Relaxed structures: SrAuP

In SrAuP, every P atom was replaced by As or Sb. Each began in the structure of SrAuP, and the atoms and the lattice relaxed within its symmetry.

SrAuP (P-6m2), relaxed in BEEF-vdW (VASP):
{"group": "P-6m2", "cell": {"a": 4.412, "c": 12.833}, "sites": [["Au", "1d", "1/3", "2/3", 0.5], ["Au", "2i", "2/3", "1/3", 0.1652], ["P", "1f", "2/3", "1/3", 0.5], ["P", "2h", "1/3", "2/3", 0.1704], ["Sr", "1a", 0, 0, 0], ["Sr", "2g", 0, 0, 0.3341]]}

SrAuP (P-6m2), relaxed in HISS (our DFT code):
{"group": "P-6m2", "cell": {"a": 4.323, "c": 12.773}, "sites": [["Au", "1d", "1/3", "2/3", 0.5], ["Au", "2i", "2/3", "1/3", 0.1655], ["P", "1f", "2/3", "1/3", 0.5], ["P", "2h", "1/3", "2/3", 0.17], ["Sr", "1a", 0, 0, 0], ["Sr", "2g", 0, 0, 0.334]]}

SrAuP (P-6m2), relaxed in HSE06 (our DFT code):
{"group": "P-6m2", "cell": {"a": 4.335, "c": 12.799}, "sites": [["Au", "1d", "1/3", "2/3", 0.5], ["Au", "2i", "2/3", "1/3", 0.1655], ["P", "1f", "2/3", "1/3", 0.5], ["P", "2h", "1/3", "2/3", 0.1699], ["Sr", "1a", 0, 0, 0], ["Sr", "2g", 0, 0, 0.3339]]}

SrAuP (P-6m2), relaxed in optB88-vdW (SIESTA):
{"group": "P-6m2", "cell": {"a": 4.404, "c": 12.744}, "sites": [["Au", "1d", "1/3", "2/3", 0.5], ["Au", "2i", "2/3", "1/3", 0.1649], ["P", "1f", "2/3", "1/3", 0.5], ["P", "2h", "1/3", "2/3", 0.1711], ["Sr", "1a", 0, 0, 0], ["Sr", "2g", 0, 0, 0.334]]}

SrAuAs (P-6m2), relaxed in BEEF-vdW (VASP):
{"group": "P-6m2", "cell": {"a": 4.573, "c": 12.962}, "sites": [["As", "1f", "2/3", "1/3", 0.5], ["As", "2h", "1/3", "2/3", 0.1715], ["Au", "1d", "1/3", "2/3", 0.5], ["Au", "2i", "2/3", "1/3", 0.1641], ["Sr", "1a", 0, 0, 0], ["Sr", "2g", 0, 0, 0.3343]]}

SrAuAs (P-6m2), relaxed in HISS (our DFT code):
{"group": "P-6m2", "cell": {"a": 4.465, "c": 12.873}, "sites": [["As", "1f", "2/3", "1/3", 0.5], ["As", "2h", "1/3", "2/3", 0.1709], ["Au", "1d", "1/3", "2/3", 0.5], ["Au", "2i", "2/3", "1/3", 0.1648], ["Sr", "1a", 0, 0, 0], ["Sr", "2g", 0, 0, 0.3343]]}

SrAuAs (P-6m2), relaxed in optB88-vdW (SIESTA):
{"group": "P-6m2", "cell": {"a": 4.564, "c": 12.755}, "sites": [["As", "1f", "2/3", "1/3", 0.5], ["As", "2h", "1/3", "2/3", 0.1733], ["Au", "1d", "1/3", "2/3", 0.5], ["Au", "2i", "2/3", "1/3", 0.1632], ["Sr", "1a", 0, 0, 0], ["Sr", "2g", 0, 0, 0.3343]]}

SrAuSb (P-6m2), relaxed in r2SCAN (our DFT code):
{"group": "P-6m2", "cell": {"a": 4.708, "c": 13.289}, "sites": [["Au", "1d", "1/3", "2/3", 0.5], ["Au", "2i", "2/3", "1/3", 0.162], ["Sb", "1f", "2/3", "1/3", 0.5], ["Sb", "2h", "1/3", "2/3", 0.1717], ["Sr", "1a", 0, 0, 0], ["Sr", "2g", 0, 0, 0.3347]]}

SrAuSb (P-6m2), relaxed in PBEsol (our DFT code):
{"group": "P-6m2", "cell": {"a": 4.668, "c": 13.047}, "sites": [["Au", "1d", "1/3", "2/3", 0.5], ["Au", "2i", "2/3", "1/3", 0.1619], ["Sb", "1f", "2/3", "1/3", 0.5], ["Sb", "2h", "1/3", "2/3", 0.1726], ["Sr", "1a", 0, 0, 0], ["Sr", "2g", 0, 0, 0.3348]]}

SrAuSb (P-6m2), relaxed in BEEF-vdW (VASP):
{"group": "P-6m2", "cell": {"a": 4.802, "c": 13.382}, "sites": [["Au", "1d", "1/3", "2/3", 0.5], ["Au", "2i", "2/3", "1/3", 0.1617], ["Sb", "1f", "2/3", "1/3", 0.5], ["Sb", "2h", "1/3", "2/3", 0.1723], ["Sr", "1a", 0, 0, 0], ["Sr", "2g", 0, 0, 0.3348]]}

SrAuSb (P-6m2), relaxed in HISS (our DFT code):
{"group": "P-6m2", "cell": {"a": 4.692, "c": 13.337}, "sites": [["Au", "1d", "1/3", "2/3", 0.5], ["Au", "2i", "2/3", "1/3", 0.1634], ["Sb", "1f", "2/3", "1/3", 0.5], ["Sb", "2h", "1/3", "2/3", 0.1712], ["Sr", "1a", 0, 0, 0], ["Sr", "2g", 0, 0, 0.3345]]}

SrAuSb (P-6m2), relaxed in HSE06 (our DFT code):
{"group": "P-6m2", "cell": {"a": 4.707, "c": 13.311}, "sites": [["Au", "1d", "1/3", "2/3", 0.5], ["Au", "2i", "2/3", "1/3", 0.1635], ["Sb", "1f", "2/3", "1/3", 0.5], ["Sb", "2h", "1/3", "2/3", 0.1713], ["Sr", "1a", 0, 0, 0], ["Sr", "2g", 0, 0, 0.3346]]}

SrAuSb (P-6m2), relaxed in optB88-vdW (SIESTA):
{"group": "P-6m2", "cell": {"a": 4.794, "c": 13.077}, "sites": [["Au", "1d", "1/3", "2/3", 0.5], ["Au", "2i", "2/3", "1/3", 0.1592], ["Sb", "1f", "2/3", "1/3", 0.5], ["Sb", "2h", "1/3", "2/3", 0.1754], ["Sr", "1a", 0, 0, 0], ["Sr", "2g", 0, 0, 0.3351]]}

SrAuAs (P-6m2), held on the lattice of SrAuP, relaxed in r2SCAN (our DFT code):
{"group": "P-6m2", "cell": {"a": 4.335, "c": 12.799}, "sites": [["As", "1f", "2/3", "1/3", 0.5], ["As", "2h", "1/3", "2/3", 0.1715], ["Au", "1d", "1/3", "2/3", 0.5], ["Au", "2i", "2/3", "1/3", 0.1631], ["Sr", "1a", 0, 0, 0], ["Sr", "2g", 0, 0, 0.334]]}

SrAuAs (P-6m2), held on the lattice of SrAuP, relaxed in PBEsol (our DFT code):
{"group": "P-6m2", "cell": {"a": 4.283, "c": 12.726}, "sites": [["As", "1f", "2/3", "1/3", 0.5], ["As", "2h", "1/3", "2/3", 0.1729], ["Au", "1d", "1/3", "2/3", 0.5], ["Au", "2i", "2/3", "1/3", 0.1616], ["Sr", "1a", 0, 0, 0], ["Sr", "2g", 0, 0, 0.3334]]}

SrAuAs (P-6m2), held on the lattice of SrAuP, relaxed in BEEF-vdW (VASP):
{"group": "P-6m2", "cell": {"a": 4.412, "c": 12.833}, "sites": [["As", "1f", "2/3", "1/3", 0.5], ["As", "2h", "1/3", "2/3", 0.172], ["Au", "1d", "1/3", "2/3", 0.5], ["Au", "2i", "2/3", "1/3", 0.1631], ["Sr", "1a", 0, 0, 0], ["Sr", "2g", 0, 0, 0.3341]]}

SrAuAs (P-6m2), held on the lattice of SrAuP, relaxed in HISS (our DFT code):
{"group": "P-6m2", "cell": {"a": 4.323, "c": 12.772}, "sites": [["As", "1f", "2/3", "1/3", 0.5], ["As", "2h", "1/3", "2/3", 0.1711], ["Au", "1d", "1/3", "2/3", 0.5], ["Au", "2i", "2/3", "1/3", 0.1639], ["Sr", "1a", 0, 0, 0], ["Sr", "2g", 0, 0, 0.3339]]}

SrAuAs (P-6m2), held on the lattice of SrAuP, relaxed in HSE06 (our DFT code):
{"group": "P-6m2", "cell": {"a": 4.335, "c": 12.799}, "sites": [["As", "1f", "2/3", "1/3", 0.5], ["As", "2h", "1/3", "2/3", 0.1711], ["Au", "1d", "1/3", "2/3", 0.5], ["Au", "2i", "2/3", "1/3", 0.1638], ["Sr", "1a", 0, 0, 0], ["Sr", "2g", 0, 0, 0.3339]]}

SrAuAs (P-6m2), held on the lattice of SrAuP, relaxed in optB88-vdW (SIESTA):
{"group": "P-6m2", "cell": {"a": 4.404, "c": 12.745}, "sites": [["As", "1f", "2/3", "1/3", 0.5], ["As", "2h", "1/3", "2/3", 0.1744], ["Au", "1d", "1/3", "2/3", 0.5], ["Au", "2i", "2/3", "1/3", 0.161], ["Sr", "1a", 0, 0, 0], ["Sr", "2g", 0, 0, 0.334]]}
